Relaxed structures: YSc3Cu4

One point defect at a time was put into YSc3Cu4: Y-on-Sc antisite (site 1 of 3); Sc vacancy (site 2 of 3); Sc vacancy (site 3 of 3). The perfect cell has 32 atoms. Its lattice was held, and the atoms relaxed.

YSc3Cu4 (P4/mmm), relaxed in PBEsol:
{"group": "P4/mmm", "cell": {"a": 4.619, "c": 6.525}, "sites": [["Cu", "4i", 0, 0.5, 0.2691], ["Sc", "1b", 0, 0, 0.5], ["Sc", "1c", 0.5, 0.5, 0], ["Sc", "1d", 0.5, 0.5, 0.5], ["Y", "1a", 0, 0, 0]]}

YSc3Cu4 (P4/mmm), relaxed in r2SCAN+SOC:
{"group": "P4/mmm", "cell": {"a": 4.652, "c": 6.609}, "sites": [["Cu", "4i", 0, 0.5, 0.2697], ["Sc", "1b", 0, 0, 0.5], ["Sc", "1c", 0.5, 0.5, 0], ["Sc", "1d", 0.5, 0.5, 0.5], ["Y", "1a", 0, 0, 0]]}

A neutral Y-on-Sc antisite (site 1 of 3) in YSc3Cu4 (P4/mmm), 32-atom cell, relaxed in r2SCAN:
{"group": "I4/mmm", "cell": {"a": 9.31, "c": 13.206}, "sites": [["Cu", "16n", 0, 0.2513, 0.1155], ["Cu", "16n", 0, 0.2574, 0.3812], ["Sc", "2a", 0, 0, 0], ["Sc", "4c", 0, 0.5, 0], ["Sc", "8f", 0.25, 0.25, 0.25], ["Sc", "8h", 0.2478, 0.2478, 0], ["Y", "2b", 0, 0, 0.5], ["Y", "4d", 0, 0.5, 0.25], ["Y", "4e", 0, 0, 0.2475]]}

A neutral Y-on-Sc antisite (site 1 of 3) in YSc3Cu4 (P4/mmm), 32-atom cell, relaxed in PBEsol:
{"group": "I4/mmm", "cell": {"a": 9.238, "c": 13.051}, "sites": [["Cu", "16n", 0, 0.251, 0.3842], ["Cu", "16n", 0, 0.2571, 0.1192], ["Sc", "2b", 0, 0, 0.5], ["Sc", "4c", 0, 0.5, 0], ["Sc", "8f", 0.25, 0.25, 0.25], ["Sc", "8h", 0.2481, 0.2481, 0.5], ["Y", "2a", 0, 0, 0], ["Y", "4d", 0, 0.5, 0.25], ["Y", "4e", 0, 0, 0.2523]]}

A neutral Y-on-Sc antisite (site 1 of 3) in YSc3Cu4 (P4/mmm), 32-atom cell, relaxed in r2SCAN+SOC:
{"group": "I4/mmm", "cell": {"a": 9.305, "c": 13.218}, "sites": [["Cu", "16n", 0, 0.2512, 0.1156], ["Cu", "16n", 0, 0.2573, 0.3811], ["Sc", "2a", 0, 0, 0], ["Sc", "4c", 0, 0.5, 0], ["Sc", "8f", 0.25, 0.25, 0.25], ["Sc", "8h", 0.2478, 0.2478, 0], ["Y", "2b", 0, 0, 0.5], ["Y", "4d", 0, 0.5, 0.25], ["Y", "4e", 0, 0, 0.2475]]}

A neutral Sc vacancy (site 2 of 3) in YSc3Cu4 (P4/mmm), 32-atom cell, relaxed in r2SCAN:
{"group": "I4/mmm", "cell": {"a": 9.31, "c": 13.206}, "sites": [["Cu", "16n", 0, 0.2463, 0.3694], ["Cu", "16n", 0, 0.2672, 0.1431], ["Sc", "2b", 0, 0, 0.5], ["Sc", "4c", 0, 0.5, 0], ["Sc", "4d", 0, 0.5, 0.25], ["Sc", "4e", 0, 0, 0.2413], ["Sc", "8f", 0.25, 0.25, 0.25], ["Y", "8h", 0.2324, 0.2324, 0]]}

A neutral Sc vacancy (site 2 of 3) in YSc3Cu4 (P4/mmm), 32-atom cell, relaxed in PBEsol:
{"group": "I4/mmm", "cell": {"a": 9.238, "c": 13.051}, "sites": [["Cu", "16n", 0, 0.2454, 0.1298], ["Cu", "16n", 0, 0.2664, 0.3573], ["Sc", "2a", 0, 0, 0], ["Sc", "4c", 0, 0.5, 0], ["Sc", "4d", 0, 0.5, 0.25], ["Sc", "4e", 0, 0, 0.259], ["Sc", "8f", 0.25, 0.25, 0.25], ["Y", "8h", 0.2326, 0.2326, 0.5]]}

A neutral Sc vacancy (site 2 of 3) in YSc3Cu4 (P4/mmm), 32-atom cell, relaxed in r2SCAN+SOC:
{"group": "I4/mmm", "cell": {"a": 9.305, "c": 13.218}, "sites": [["Cu", "16n", 0, 0.2462, 0.3695], ["Cu", "16n", 0, 0.2672, 0.1432], ["Sc", "2b", 0, 0, 0.5], ["Sc", "4c", 0, 0.5, 0], ["Sc", "4d", 0, 0.5, 0.25], ["Sc", "4e", 0, 0, 0.2414], ["Sc", "8f", 0.25, 0.25, 0.25], ["Y", "8h", 0.2323, 0.2323, 0]]}

A neutral Sc vacancy (site 3 of 3) in YSc3Cu4 (P4/mmm), 32-atom cell, relaxed in r2SCAN:
{"group": "I4mm", "cell": {"a": 9.31, "c": 13.206}, "sites": [["Cu", "8d", 0, 0.1998, 0.8996], ["Cu", "8d", 0, 0.2196, 0.3809], ["Cu", "8d", 0, 0.2722, 0.6118], ["Cu", "8d", 0, 0.2804, 0.1172], ["Sc", "2a", 0, 0, 0.2144], ["Sc", "2a", 0, 0, 0.5099], ["Sc", "2a", 0, 0, 0.7455], ["Sc", "4b", 0, 0.5, 0.2424], ["Sc", "4b", 0, 0.5, 0.4795], ["Sc", "8c", 0.2485, 0.2485, 0.0048], ["Y", "8c", 0.2471, 0.2471, 0.7571]]}

A neutral Sc vacancy (site 3 of 3) in YSc3Cu4 (P4/mmm), 32-atom cell, relaxed in PBEsol:
{"group": "I4mm", "cell": {"a": 9.238, "c": 13.051}, "sites": [["Cu", "8d", 0, 0.2003, 0.599], ["Cu", "8d", 0, 0.2176, 0.1202], ["Cu", "8d", 0, 0.2733, 0.8876], ["Cu", "8d", 0, 0.2818, 0.3828], ["Sc", "2a", 0, 0, 0.2917], ["Sc", "2a", 0, 0, 0.7528], ["Sc", "2a", 0, 0, 0.9881], ["Sc", "4b", 0, 0.5, 0.0207], ["Sc", "4b", 0, 0.5, 0.2556], ["Sc", "8c", 0.2491, 0.2491, 0.4954], ["Y", "8c", 0.247, 0.247, 0.7432]]}

A neutral Sc vacancy (site 3 of 3) in YSc3Cu4 (P4/mmm), 32-atom cell, relaxed in r2SCAN+SOC:
{"group": "I4mm", "cell": {"a": 9.305, "c": 13.218}, "sites": [["Cu", "8d", 0, 0.2, 0.8991], ["Cu", "8d", 0, 0.2198, 0.381], ["Cu", "8d", 0, 0.2721, 0.6118], ["Cu", "8d", 0, 0.2804, 0.1174], ["Sc", "2a", 0, 0, 0.215], ["Sc", "2a", 0, 0, 0.5098], ["Sc", "2a", 0, 0, 0.745], ["Sc", "4b", 0, 0.5, 0.2427], ["Sc", "4b", 0, 0.5, 0.4797], ["Sc", "8c", 0.2485, 0.2485, 0.0047], ["Y", "8c", 0.2472, 0.2472, 0.7571]]}
